Relaxed structures: Pt2AgGa

In Pt2AgGa, every Pt atom was replaced by Ni, Pd or Au. Each began in the structure of Pt2AgGa, and the atoms and the lattice relaxed within its symmetry.

Pt2AgGa (I4/mmm), relaxed in r2SCAN-L (VASP):
{"group": "I4/mmm", "cell": {"a": 4.129, "c": 7.362}, "sites": [["Ag", "2a", 0, 0, 0], ["Ga", "2b", 0, 0, 0.5], ["Pt", "4d", 0, 0.5, 0.25]]}

Pt2AgGa (I4/mmm), relaxed in HSE06 (our DFT code):
{"group": "I4/mmm", "cell": {"a": 4.104, "c": 7.285}, "sites": [["Ag", "2a", 0, 0, 0], ["Ga", "2b", 0, 0, 0.5], ["Pt", "4d", 0, 0.5, 0.25]]}

Pt2AgGa (I4/mmm), relaxed in HSE03+SOC (our DFT code):
{"group": "I4/mmm", "cell": {"a": 4.094, "c": 7.327}, "sites": [["Ag", "2a", 0, 0, 0], ["Ga", "2b", 0, 0, 0.5], ["Pt", "4d", 0, 0.5, 0.25]]}

Ni2AgGa (I4/mmm), relaxed in PBEsol (our DFT code):
{"group": "I4/mmm", "cell": {"a": 3.87, "c": 6.758}, "sites": [["Ag", "2a", 0, 0, 0], ["Ga", "2b", 0, 0, 0.5], ["Ni", "4d", 0, 0.5, 0.25]]}

Ni2AgGa (I4/mmm), relaxed in r2SCAN-L (VASP):
{"group": "I4/mmm", "cell": {"a": 3.924, "c": 6.776}, "sites": [["Ag", "2a", 0, 0, 0], ["Ga", "2b", 0, 0, 0.5], ["Ni", "4d", 0, 0.5, 0.25]]}

Ni2AgGa (I4/mmm), relaxed in HSE06 (our DFT code):
{"group": "I4/mmm", "cell": {"a": 3.936, "c": 6.672}, "sites": [["Ag", "2a", 0, 0, 0], ["Ga", "2b", 0, 0, 0.5], ["Ni", "4d", 0, 0.5, 0.25]]}

Ni2AgGa (I4/mmm), relaxed in HSE03+SOC (our DFT code):
{"group": "I4/mmm", "cell": {"a": 3.937, "c": 6.687}, "sites": [["Ag", "2a", 0, 0, 0], ["Ga", "2b", 0, 0, 0.5], ["Ni", "4d", 0, 0.5, 0.25]]}

Pd2AgGa (I4/mmm), relaxed in PBEsol (our DFT code):
{"group": "I4/mmm", "cell": {"a": 4.083, "c": 7.125}, "sites": [["Ag", "2a", 0, 0, 0], ["Ga", "2b", 0, 0, 0.5], ["Pd", "4d", 0, 0.5, 0.25]]}

Pd2AgGa (I4/mmm), relaxed in r2SCAN-L (VASP):
{"group": "I4/mmm", "cell": {"a": 4.15, "c": 7.184}, "sites": [["Ag", "2a", 0, 0, 0], ["Ga", "2b", 0, 0, 0.5], ["Pd", "4d", 0, 0.5, 0.25]]}

Pd2AgGa (I4/mmm), relaxed in HSE06 (our DFT code):
{"group": "I4/mmm", "cell": {"a": 4.142, "c": 7.119}, "sites": [["Ag", "2a", 0, 0, 0], ["Ga", "2b", 0, 0, 0.5], ["Pd", "4d", 0, 0.5, 0.25]]}

Pd2AgGa (I4/mmm), relaxed in HSE03+SOC (our DFT code):
{"group": "I4/mmm", "cell": {"a": 4.144, "c": 7.127}, "sites": [["Ag", "2a", 0, 0, 0], ["Ga", "2b", 0, 0, 0.5], ["Pd", "4d", 0, 0.5, 0.25]]}

Au2AgGa (I4/mmm), unstable to distortion according to a learned potential, relaxed in PBEsol (our DFT code):
{"group": "I4/mmm", "cell": {"a": 4.044, "c": 8.128}, "sites": [["Ag", "2a", 0, 0, 0], ["Au", "4d", 0, 0.5, 0.25], ["Ga", "2b", 0, 0, 0.5]]}

Au2AgGa (I4/mmm), unstable to distortion according to a learned potential, relaxed in r2SCAN-L (VASP):
{"group": "I4/mmm", "cell": {"a": 4.178, "c": 8.082}, "sites": [["Ag", "2a", 0, 0, 0], ["Au", "4d", 0, 0.5, 0.25], ["Ga", "2b", 0, 0, 0.5]]}

Au2AgGa (I4/mmm), unstable to distortion according to a learned potential, relaxed in HSE06 (our DFT code):
{"group": "I4/mmm", "cell": {"a": 4.14, "c": 8.031}, "sites": [["Ag", "2a", 0, 0, 0], ["Au", "4d", 0, 0.5, 0.25], ["Ga", "2b", 0, 0, 0.5]]}

Au2AgGa (I4/mmm), unstable to distortion according to a learned potential, relaxed in HSE03+SOC (our DFT code):
{"group": "I4/mmm", "cell": {"a": 4.1, "c": 8.143}, "sites": [["Ag", "2a", 0, 0, 0], ["Au", "4d", 0, 0.5, 0.25], ["Ga", "2b", 0, 0, 0.5]]}

Au2AgGa (I4/mmm), unstable to distortion according to a learned potential, relaxed in WC (SIESTA):
{"group": "I4/mmm", "cell": {"a": 4.131, "c": 7.86}, "sites": [["Ag", "2a", 0, 0, 0], ["Au", "4d", 0, 0.5, 0.25], ["Ga", "2b", 0, 0, 0.5]]}

Au2AgGa (I4/mmm), held on the lattice of Pt2AgGa, relaxed in r2SCAN (our DFT code):
{"group": "I4/mmm", "cell": {"a": 4.091, "c": 7.331}, "sites": [["Ag", "2a", 0, 0, 0], ["Au", "4d", 0, 0.5, 0.25], ["Ga", "2b", 0, 0, 0.5]]}

Au2AgGa (I4/mmm), held on the lattice of Pt2AgGa, relaxed in PBEsol (our DFT code):
{"group": "I4/mmm", "cell": {"a": 4.055, "c": 7.334}, "sites": [["Ag", "2a", 0, 0, 0], ["Au", "4d", 0, 0.5, 0.25], ["Ga", "2b", 0, 0, 0.5]]}

Au2AgGa (I4/mmm), held on the lattice of Pt2AgGa, relaxed in r2SCAN-L (VASP):
{"group": "I4/mmm", "cell": {"a": 4.128, "c": 7.364}, "sites": [["Ag", "2a", 0, 0, 0], ["Au", "4d", 0, 0.5, 0.25], ["Ga", "2b", 0, 0, 0.5]]}

Au2AgGa (I4/mmm), held on the lattice of Pt2AgGa, relaxed in HSE06 (our DFT code):
{"group": "I4/mmm", "cell": {"a": 4.104, "c": 7.285}, "sites": [["Ag", "2a", 0, 0, 0], ["Au", "4d", 0, 0.5, 0.25], ["Ga", "2b", 0, 0, 0.5]]}

Au2AgGa (I4/mmm), held on the lattice of Pt2AgGa, relaxed in HSE03+SOC (our DFT code):
{"group": "I4/mmm", "cell": {"a": 4.094, "c": 7.328}, "sites": [["Ag", "2a", 0, 0, 0], ["Au", "4d", 0, 0.5, 0.25], ["Ga", "2b", 0, 0, 0.5]]}
